Relaxed structures: TiNbW4N6

One point defect at a time was put into TiNbW4N6: Ti vacancy; W vacancy (site 1 of 2). The perfect cell has 48 atoms. Its lattice was held, and the atoms relaxed.

TiNbW4N6 (Pmm2), relaxed in r2SCAN:
{"group": "Pmm2", "cell": {"a": 2.882, "b": 8.525, "c": 4.98}, "sites": [["N", "1a", 0, 0, 0.6667], ["N", "1c", 0.5, 0, 0.1656], ["N", "2g", 0, 0.3272, 0.6698], ["N", "2h", 0.5, 0.3282, 0.1634], ["Nb", "1d", 0.5, 0.5, 0.5003], ["Ti", "1b", 0, 0.5, 0.9999], ["W", "2g", 0, 0.1682, 0.002], ["W", "2h", 0.5, 0.1664, 0.4986]]}

TiNbW4N6 (Pmm2), relaxed in PBEsol:
{"group": "Pmm2", "cell": {"a": 2.868, "b": 8.485, "c": 4.954}, "sites": [["N", "1a", 0, 0, 0.6664], ["N", "1c", 0.5, 0, 0.1658], ["N", "2g", 0, 0.3287, 0.67], ["N", "2h", 0.5, 0.3295, 0.1632], ["Nb", "1d", 0.5, 0.5, 0.5001], ["Ti", "1b", 0, 0.5, 0.0001], ["W", "2g", 0, 0.1683, 0.0016], ["W", "2h", 0.5, 0.1667, 0.499]]}

TiNbW4N6 (Pmm2), relaxed in r2SCAN+SOC:
{"group": "Pmm2", "cell": {"a": 2.88, "b": 8.527, "c": 4.981}, "sites": [["N", "1a", 0, 0, 0.6666], ["N", "1c", 0.5, 0, 0.1659], ["N", "2g", 0, 0.3277, 0.6699], ["N", "2h", 0.5, 0.3285, 0.1635], ["Nb", "1d", 0.5, 0.5, 0.5003], ["Ti", "1b", 0, 0.5, 0], ["W", "2g", 0, 0.1682, 0.0017], ["W", "2h", 0.5, 0.1665, 0.4985]]}

A neutral Ti vacancy in TiNbW4N6 (Pmm2), 48-atom cell, relaxed in r2SCAN:
{"group": "Amm2", "cell": {"a": 8.525, "b": 11.529, "c": 9.96}, "sites": [["N", "2a", 0, 0, 0.1671], ["N", "2a", 0, 0, 0.666], ["N", "4c", 0.3176, 0, 0.1674], ["N", "4c", 0.3274, 0, 0.6674], ["N", "4d", 0, 0.1246, 0.4178], ["N", "4d", 0, 0.1253, 0.9169], ["N", "4d", 0, 0.2497, 0.1668], ["N", "8f", 0.3176, 0.1269, 0.9153], ["N", "8f", 0.3274, 0.2481, 0.1637], ["N", "8f", 0.3274, 0.1247, 0.4188], ["Nb", "4e", 0.5, 0.123, 0.2481], ["Nb", "4e", 0.5, 0.1251, 0.753], ["Ti", "2b", 0.5, 0, 0.5015], ["Ti", "4e", 0.5, 0.2492, 0.9998], ["W", "4c", 0.169, 0, 0.5], ["W", "4c", 0.1713, 0, 0.9987], ["W", "8f", 0.166, 0.1265, 0.7507], ["W", "8f", 0.1667, 0.124, 0.2516], ["W", "8f", 0.1679, 0.2498, 0.4983]]}

A neutral Ti vacancy in TiNbW4N6 (Pmm2), 48-atom cell, relaxed in PBEsol:
{"group": "Amm2", "cell": {"a": 8.485, "b": 11.47, "c": 9.907}, "sites": [["N", "2a", 0, 0, 0.1671], ["N", "2a", 0, 0, 0.6659], ["N", "4c", 0.3194, 0, 0.1674], ["N", "4c", 0.3292, 0, 0.6675], ["N", "4d", 0, 0.1247, 0.4178], ["N", "4d", 0, 0.1253, 0.9168], ["N", "4d", 0, 0.2498, 0.167], ["N", "8f", 0.3194, 0.1269, 0.9154], ["N", "8f", 0.3292, 0.1247, 0.4188], ["N", "8f", 0.3293, 0.2481, 0.1635], ["Nb", "4e", 0.5, 0.1231, 0.2485], ["Nb", "4e", 0.5, 0.1253, 0.7531], ["Ti", "2b", 0.5, 0, 0.5014], ["Ti", "4e", 0.5, 0.2495, 0.9993], ["W", "4c", 0.1692, 0, 0.5002], ["W", "4c", 0.1717, 0, 0.9988], ["W", "8f", 0.1664, 0.1264, 0.7506], ["W", "8f", 0.167, 0.124, 0.2515], ["W", "8f", 0.1682, 0.2497, 0.4985]]}

A neutral Ti vacancy in TiNbW4N6 (Pmm2), 48-atom cell, relaxed in r2SCAN+SOC:
{"group": "Amm2", "cell": {"a": 8.527, "b": 11.521, "c": 9.961}, "sites": [["N", "2a", 0, 0, 0.167], ["N", "2a", 0, 0, 0.6659], ["N", "4c", 0.3178, 0, 0.1675], ["N", "4c", 0.3278, 0, 0.6675], ["N", "4d", 0, 0.1246, 0.4178], ["N", "4d", 0, 0.1253, 0.9168], ["N", "4d", 0, 0.2496, 0.1668], ["N", "8f", 0.3178, 0.1269, 0.9153], ["N", "8f", 0.3279, 0.2481, 0.1636], ["N", "8f", 0.328, 0.1247, 0.4189], ["Nb", "4e", 0.5, 0.1231, 0.2482], ["Nb", "4e", 0.5, 0.1251, 0.753], ["Ti", "2b", 0.5, 0, 0.5015], ["Ti", "4e", 0.5, 0.2492, 0.9999], ["W", "4c", 0.1691, 0, 0.5001], ["W", "4c", 0.1714, 0, 0.9986], ["W", "8f", 0.166, 0.1265, 0.7507], ["W", "8f", 0.1667, 0.1239, 0.2517], ["W", "8f", 0.168, 0.2497, 0.4982]]}

A neutral W vacancy (site 1 of 2) in TiNbW4N6 (Pmm2), 48-atom cell, relaxed in r2SCAN:
47
Lattice="-5.7646 0 -4.9799 5.7646 0 -4.9799 0 -8.5248 0" pbc="T T T"
Ti 0 -4.137 -9.957
W 0 -7.153 -9.942
W -1.466 -7.11 -7.484
W 1.466 -7.11 -7.484
Nb -1.458 -4.254 -7.481
Nb 1.458 -4.254 -7.481
W -1.443 -1.423 -7.501
W 1.443 -1.423 -7.501
N 0 -0.027 -6.661
N -2.889 -5.757 -6.623
N 0 -5.762 -6.633
N 2.889 -5.757 -6.623
N -2.909 -2.769 -6.618
N 0 -2.764 -6.647
N 2.909 -2.769 -6.618
N -2.904 -0.029 -6.637
N 2.904 -0.029 -6.637
W -2.887 -7.095 -4.964
W 0 -7.099 -4.989
W 2.887 -7.095 -4.964
Ti 0 -4.26 -4.99
Ti -2.885 -4.245 -4.962
Ti 2.885 -4.245 -4.962
W -2.887 -1.438 -4.972
W 0 -1.436 -4.989
W 2.887 -1.438 -4.972
N -4.319 -5.735 -4.16
N -1.437 -5.747 -4.166
N 1.437 -5.747 -4.166
N 4.319 -5.735 -4.16
N -1.424 -2.79 -4.174
N 1.424 -2.79 -4.174
N -1.434 -0.008 -4.151
N 1.434 -0.008 -4.151
N -4.306 -8.467 -4.14
N 4.306 -8.467 -4.14
N -4.252 -2.834 -4.125
N 4.252 -2.834 -4.125
W -1.431 -7.106 -2.495
W 1.431 -7.106 -2.495
Nb -1.42 -4.258 -2.492
Nb 1.42 -4.258 -2.492
W -1.415 -1.424 -2.47
W 1.415 -1.424 -2.47
N 0 -8.455 -1.668
N 0 -2.824 -1.695
N 0 -5.741 -1.639

A neutral W vacancy (site 1 of 2) in TiNbW4N6 (Pmm2), 48-atom cell, relaxed in PBEsol:
47
Lattice="-5.7352 0 -4.9537 5.7352 0 -4.9537 0 -8.4851 0" pbc="T T T"
W 0 -7.119 -9.892
Ti 0 -4.134 -9.903
W -1.437 -1.416 -7.462
W 1.437 -1.416 -7.462
W -1.457 -7.075 -7.442
W 1.457 -7.075 -7.442
Nb -1.451 -4.235 -7.441
Nb 1.451 -4.235 -7.441
N -2.873 -5.718 -6.587
N 0 -5.722 -6.597
N 2.873 -5.718 -6.587
N -2.895 -2.765 -6.583
N 0 -2.761 -6.614
N 2.895 -2.765 -6.583
N -2.889 -0.028 -6.602
N 0 -0.023 -6.628
N 2.889 -0.028 -6.602
W 0 -7.064 -4.961
Ti 0 -4.241 -4.964
W 0 -1.43 -4.965
W -2.871 -7.06 -4.939
W 2.871 -7.06 -4.939
Ti -2.869 -4.228 -4.936
Ti 2.869 -4.228 -4.936
W -2.872 -1.431 -4.944
W 2.872 -1.431 -4.944
N -1.417 -2.789 -4.152
N 1.417 -2.789 -4.152
N -4.288 -8.435 -4.121
N 4.288 -8.435 -4.121
N -4.298 -5.697 -4.139
N -1.431 -5.708 -4.145
N 1.431 -5.708 -4.145
N 4.298 -5.697 -4.139
N -4.233 -2.823 -4.105
N 4.233 -2.823 -4.105
N -1.427 -0.011 -4.129
N 1.427 -0.011 -4.129
W -1.425 -7.071 -2.481
W 1.425 -7.071 -2.481
Nb -1.413 -4.239 -2.481
Nb 1.413 -4.239 -2.481
W -1.405 -1.418 -2.457
W 1.405 -1.418 -2.457
N 0 -8.424 -1.655
N 0 -2.813 -1.68
N 0 -5.704 -1.628

A neutral W vacancy (site 1 of 2) in TiNbW4N6 (Pmm2), 48-atom cell, relaxed in r2SCAN+SOC:
47
Lattice="-5.7607 0 -4.9807 5.7607 0 -4.9807 0 -8.5265 0" pbc="T T T"
Ti 0 -4.139 -9.958
W 0 -7.153 -9.944
W -1.465 -7.112 -7.484
W 1.465 -7.112 -7.484
Nb -1.457 -4.255 -7.482
Nb 1.457 -4.255 -7.482
W -1.442 -1.423 -7.501
W 1.442 -1.423 -7.501
N 0 -0.027 -6.662
N -2.887 -5.756 -6.623
N 0 -5.761 -6.634
N 2.887 -5.756 -6.623
N -2.907 -2.772 -6.619
N 0 -2.768 -6.648
N 2.907 -2.772 -6.619
N -2.902 -0.029 -6.639
N 2.902 -0.029 -6.639
W -2.884 -7.097 -4.964
W 0 -7.101 -4.988
W 2.884 -7.097 -4.964
Ti 0 -4.261 -4.992
Ti -2.883 -4.247 -4.963
Ti 2.883 -4.247 -4.963
W -2.886 -1.438 -4.974
W 0 -1.437 -4.991
W 2.886 -1.438 -4.974
N -4.315 -5.734 -4.161
N -1.436 -5.745 -4.168
N 1.436 -5.745 -4.168
N 4.315 -5.734 -4.161
N -1.423 -2.794 -4.176
N 1.423 -2.794 -4.176
N -1.432 -0.01 -4.152
N 1.432 -0.01 -4.152
N -4.303 -8.468 -4.141
N 4.303 -8.468 -4.141
N -4.249 -2.835 -4.125
N 4.249 -2.835 -4.125
W -1.429 -7.107 -2.496
W 1.429 -7.107 -2.496
Nb -1.419 -4.259 -2.493
Nb 1.419 -4.259 -2.493
W -1.413 -1.424 -2.47
W 1.413 -1.424 -2.47
N 0 -8.456 -1.668
N 0 -2.824 -1.695
N 0 -5.739 -1.638
